Monoclinic CaLa3Cd4Si4 from first principles

CaLa3Cd4Si4 was modelled from LaZnSi (P63/mmc) by replacing Zn by Cd, then replacing 25% of the La by Ca in an ordered pattern.

Structure relaxed by r2SCAN in our DFT code. Relaxed separately: PBEsol (our DFT code) and the machine-learned potential MACE-MPA-0.

Computing times, on virtual CPUs of a shared AMD EPYC server
Method | k-points | One run
r2SCAN (our DFT code) | 7×7×7 | 1.7 min on 2 CPUs
PBEsol (our DFT code) | 7×7×7 | 2.4 min on 1 CPU
MACE-MPA-0 | n/a | under 1 s on 1 CPU
One run is the wall time to compute the 12-atom cell from scratch, at fixed geometry with those k-points, plus any analysis of its bands, orbitals and charges, which differs between methods.

The density of states is a broadened average over interpolated bands, and can be 20% or more from the value at the Fermi level itself.

data_CaLa3Cd4Si4
_symmetry_space_group_name_H-M 'C2/m'
_symmetry_Int_Tables_number 12
_cell_length_a 18.928
_cell_length_b 4.46
_cell_length_c 7.708
_cell_angle_alpha 90
_cell_angle_beta 113.74
_cell_angle_gamma 90
loop_
_atom_site_label
_atom_site_fract_x
_atom_site_fract_y
_atom_site_fract_z
Si1 0.1241 0 0.7897
Si2 0.6275 0 0.2967
Cd1 0.3765 0 0.0408
Cd2 0.1262 0 0.4582
Ca1 0 0 0
La1 0 0.5 0.5
La2 0.2494 0 0.2499

At 0 K, r2SCAN finds no imaginary vibration at the zone centre.

Property | r2SCAN | PBEsol | MACE-MPA-0
Formation energy (eV/atom) | −0.511 | −0.473 | −0.443
Volume per atom (Å³) | 24.82 | 23.76 | 24.76
Bulk modulus (GPa) | n/a | 64 | 55
Density of states within 0.4 eV of E_F (states/eV per atom) | 0.52 | 0.57 | n/a
Shear modulus (GPa) | n/a | 36 | 35
Debye temperature from elasticity (K) | n/a | 285 | 281

It has no band gap in r2SCAN, and the states at the Fermi level are mainly La d. PBEsol in the program GPAW has no result, as it didn't converge within the allowed steps.